Relaxed structures: Sc4C2SSe

In Sc4C2SSe, every Sc atom was replaced by Y or Lu. Each began in the structure of Sc4C2SSe, and the atoms and the lattice relaxed within its symmetry.

Sc4C2SSe (P-6m2), relaxed in rVV10 (VASP):
{"group": "P-6m2", "cell": {"a": 3.496, "c": 12.21}, "sites": [["C", "2h", "1/3", "2/3", 0.2551], ["S", "1b", 0, 0, 0.5], ["Sc", "2g", 0, 0, 0.1558], ["Sc", "2i", "2/3", "1/3", 0.3557], ["Se", "1e", "2/3", "1/3", 0]]}

Sc4C2SSe (P-6m2), relaxed in HSE12 (our DFT code):
{"group": "P-6m2", "cell": {"a": 3.468, "c": 12.085}, "sites": [["C", "2h", "1/3", "2/3", 0.2546], ["S", "1b", 0, 0, 0.5], ["Sc", "2g", 0, 0, 0.1551], ["Sc", "2i", "2/3", "1/3", 0.3546], ["Se", "1e", "2/3", "1/3", 0]]}

Y4C2SSe (P-6m2), relaxed in r2SCAN (our DFT code):
{"group": "P-6m2", "cell": {"a": 3.738, "c": 13.076}, "sites": [["C", "2h", "1/3", "2/3", 0.2542], ["S", "1b", 0, 0, 0.5], ["Se", "1e", "2/3", "1/3", 0], ["Y", "2g", 0, 0, 0.1522], ["Y", "2i", "2/3", "1/3", 0.3564]]}

Y4C2SSe (P-6m2), relaxed in HSE06 (our DFT code):
{"group": "P-6m2", "cell": {"a": 3.726, "c": 13.053}, "sites": [["C", "2h", "1/3", "2/3", 0.2542], ["S", "1b", 0, 0, 0.5], ["Se", "1e", "2/3", "1/3", 0], ["Y", "2g", 0, 0, 0.1525], ["Y", "2i", "2/3", "1/3", 0.3561]]}

Y4C2SSe (P-6m2), relaxed in HSE12 (our DFT code):
{"group": "P-6m2", "cell": {"a": 3.725, "c": 13.046}, "sites": [["C", "2h", "1/3", "2/3", 0.2542], ["S", "1b", 0, 0, 0.5], ["Se", "1e", "2/3", "1/3", 0], ["Y", "2g", 0, 0, 0.1526], ["Y", "2i", "2/3", "1/3", 0.356]]}

Lu4C2SSe (P-6m2), relaxed in rVV10 (VASP):
{"group": "P-6m2", "cell": {"a": 3.656, "c": 12.805}, "sites": [["C", "2h", "1/3", "2/3", 0.2549], ["Lu", "2g", 0, 0, 0.1543], ["Lu", "2i", "2/3", "1/3", 0.3559], ["S", "1b", 0, 0, 0.5], ["Se", "1e", "2/3", "1/3", 0]]}

Lu4C2SSe (P-6m2), relaxed in r2SCAN (our DFT code):
{"group": "P-6m2", "cell": {"a": 3.625, "c": 12.672}, "sites": [["C", "2h", "1/3", "2/3", 0.2544], ["Lu", "2g", 0, 0, 0.1536], ["Lu", "2i", "2/3", "1/3", 0.3556], ["S", "1b", 0, 0, 0.5], ["Se", "1e", "2/3", "1/3", 0]]}

Lu4C2SSe (P-6m2), relaxed in HSE06 (our DFT code):
{"group": "P-6m2", "cell": {"a": 3.639, "c": 12.738}, "sites": [["C", "2h", "1/3", "2/3", 0.2544], ["Lu", "2g", 0, 0, 0.1537], ["Lu", "2i", "2/3", "1/3", 0.3553], ["S", "1b", 0, 0, 0.5], ["Se", "1e", "2/3", "1/3", 0]]}

Lu4C2SSe (P-6m2), relaxed in HSE12 (our DFT code):
{"group": "P-6m2", "cell": {"a": 3.639, "c": 12.739}, "sites": [["C", "2h", "1/3", "2/3", 0.2544], ["Lu", "2g", 0, 0, 0.1537], ["Lu", "2i", "2/3", "1/3", 0.3552], ["S", "1b", 0, 0, 0.5], ["Se", "1e", "2/3", "1/3", 0]]}

Lu4C2SSe (P-6m2), held on the lattice of Sc4C2SSe, relaxed in PBEsol (our DFT code):
{"group": "P-6m2", "cell": {"a": 3.435, "c": 12.022}, "sites": [["C", "2h", "1/3", "2/3", 0.2545], ["Lu", "2g", 0, 0, 0.1521], ["Lu", "2i", "2/3", "1/3", 0.3585], ["S", "1b", 0, 0, 0.5], ["Se", "1e", "2/3", "1/3", 0]]}

Lu4C2SSe (P-6m2), held on the lattice of Sc4C2SSe, relaxed in r2SCAN (our DFT code):
{"group": "P-6m2", "cell": {"a": 3.477, "c": 12.111}, "sites": [["C", "2h", "1/3", "2/3", 0.2544], ["Lu", "2g", 0, 0, 0.1522], ["Lu", "2i", "2/3", "1/3", 0.3575], ["S", "1b", 0, 0, 0.5], ["Se", "1e", "2/3", "1/3", 0]]}

Lu4C2SSe (P-6m2), held on the lattice of Sc4C2SSe, relaxed in HSE06 (our DFT code):
{"group": "P-6m2", "cell": {"a": 3.469, "c": 12.097}, "sites": [["C", "2h", "1/3", "2/3", 0.2544], ["Lu", "2g", 0, 0, 0.1521], ["Lu", "2i", "2/3", "1/3", 0.3572], ["S", "1b", 0, 0, 0.5], ["Se", "1e", "2/3", "1/3", 0]]}

Lu4C2SSe (P-6m2), held on the lattice of Sc4C2SSe, relaxed in HSE12 (our DFT code):
{"group": "P-6m2", "cell": {"a": 3.467, "c": 12.084}, "sites": [["C", "2h", "1/3", "2/3", 0.2544], ["Lu", "2g", 0, 0, 0.1521], ["Lu", "2i", "2/3", "1/3", 0.3571], ["S", "1b", 0, 0, 0.5], ["Se", "1e", "2/3", "1/3", 0]]}
